Relaxed structures: CdHg3MgTe5

In CdHg3MgTe5 at 1.5 GPa, every Te atom was replaced by S or Se. Each began in the structure of CdHg3MgTe5, and the atoms and the lattice relaxed at 1.5 GPa within its symmetry.

CdHg3MgTe5 (R3m), at 1.5 GPa, relaxed in r2SCAN (VASP):
{"group": "R3m", "cell": {"a": 4.585, "c": 55.901}, "sites": [["Cd", "3a", 0, 0, 0.2008], ["Hg", "3a", 0, 0, 0.3997], ["Hg", "3a", 0, 0, 0.8003], ["Hg", "3a", 0, 0, 0.9993], ["Mg", "3a", 0, 0, 0.5994], ["Te", "3a", 0, 0, 0.0495], ["Te", "3a", 0, 0, 0.2513], ["Te", "3a", 0, 0, 0.45], ["Te", "3a", 0, 0, 0.6489], ["Te", "3a", 0, 0, 0.8508]]}

CdHg3MgTe5 (R3m), at 1.5 GPa, relaxed in PBEsol+D3(BJ) (SIESTA):
{"group": "R3m", "cell": {"a": 4.541, "c": 55.187}, "sites": [["Cd", "3a", 0, 0, 0.7991], ["Hg", "3a", 0, 0, 0.0011], ["Hg", "3a", 0, 0, 0.1994], ["Hg", "3a", 0, 0, 0.6003], ["Mg", "3a", 0, 0, 0.4009], ["Te", "3a", 0, 0, 0.1489], ["Te", "3a", 0, 0, 0.3512], ["Te", "3a", 0, 0, 0.5498], ["Te", "3a", 0, 0, 0.7488], ["Te", "3a", 0, 0, 0.9506]]}

CdHg3MgS5 (R3m), at 1.5 GPa, relaxed in r2SCAN (VASP):
{"group": "R3m", "cell": {"a": 4.121, "c": 50.362}, "sites": [["Cd", "3a", 0, 0, 0.202], ["Hg", "3a", 0, 0, 0.3996], ["Hg", "3a", 0, 0, 0.8012], ["Hg", "3a", 0, 0, 0.9982], ["Mg", "3a", 0, 0, 0.5991], ["S", "3a", 0, 0, 0.0486], ["S", "3a", 0, 0, 0.2524], ["S", "3a", 0, 0, 0.4501], ["S", "3a", 0, 0, 0.6472], ["S", "3a", 0, 0, 0.8518]]}

CdHg3MgS5 (R3m), at 1.5 GPa, relaxed in PBEsol (VASP):
{"group": "R3m", "cell": {"a": 4.098, "c": 49.899}, "sites": [["Cd", "3a", 0, 0, 0.7982], ["Hg", "3a", 0, 0, 0.0018], ["Hg", "3a", 0, 0, 0.199], ["Hg", "3a", 0, 0, 0.6005], ["Mg", "3a", 0, 0, 0.4009], ["S", "3a", 0, 0, 0.1483], ["S", "3a", 0, 0, 0.3523], ["S", "3a", 0, 0, 0.5499], ["S", "3a", 0, 0, 0.7478], ["S", "3a", 0, 0, 0.9512]]}

CdHg3MgS5 (R3m), at 1.5 GPa, relaxed in PBEsol+D3(BJ) (SIESTA):
{"group": "R3m", "cell": {"a": 4.085, "c": 49.702}, "sites": [["Cd", "3a", 0, 0, 0.2018], ["Hg", "3a", 0, 0, 0.3996], ["Hg", "3a", 0, 0, 0.8012], ["Hg", "3a", 0, 0, 0.9981], ["Mg", "3a", 0, 0, 0.5988], ["S", "3a", 0, 0, 0.0487], ["S", "3a", 0, 0, 0.2522], ["S", "3a", 0, 0, 0.4503], ["S", "3a", 0, 0, 0.6475], ["S", "3a", 0, 0, 0.8519]]}

CdHg3MgSe5 (R3m), at 1.5 GPa, relaxed in r2SCAN (VASP):
{"group": "R3m", "cell": {"a": 4.301, "c": 52.474}, "sites": [["Cd", "3a", 0, 0, 0.7983], ["Hg", "3a", 0, 0, 0.0016], ["Hg", "3a", 0, 0, 0.199], ["Hg", "3a", 0, 0, 0.6004], ["Mg", "3a", 0, 0, 0.401], ["Se", "3a", 0, 0, 0.1484], ["Se", "3a", 0, 0, 0.3524], ["Se", "3a", 0, 0, 0.5499], ["Se", "3a", 0, 0, 0.7478], ["Se", "3a", 0, 0, 0.9512]]}

CdHg3MgSe5 (R3m), at 1.5 GPa, relaxed in PBEsol (VASP):
{"group": "R3m", "cell": {"a": 4.279, "c": 52.066}, "sites": [["Cd", "3a", 0, 0, 0.2016], ["Hg", "3a", 0, 0, 0.3995], ["Hg", "3a", 0, 0, 0.8009], ["Hg", "3a", 0, 0, 0.9984], ["Mg", "3a", 0, 0, 0.599], ["Se", "3a", 0, 0, 0.049], ["Se", "3a", 0, 0, 0.252], ["Se", "3a", 0, 0, 0.4502], ["Se", "3a", 0, 0, 0.648], ["Se", "3a", 0, 0, 0.8515]]}

CdHg3MgSe5 (R3m), at 1.5 GPa, relaxed in PBEsol+D3(BJ) (SIESTA):
{"group": "R3m", "cell": {"a": 4.275, "c": 51.941}, "sites": [["Cd", "3a", 0, 0, 0.7983], ["Hg", "3a", 0, 0, 0.0019], ["Hg", "3a", 0, 0, 0.1988], ["Hg", "3a", 0, 0, 0.6004], ["Mg", "3a", 0, 0, 0.4014], ["Se", "3a", 0, 0, 0.1481], ["Se", "3a", 0, 0, 0.3524], ["Se", "3a", 0, 0, 0.5497], ["Se", "3a", 0, 0, 0.7479], ["Se", "3a", 0, 0, 0.9512]]}
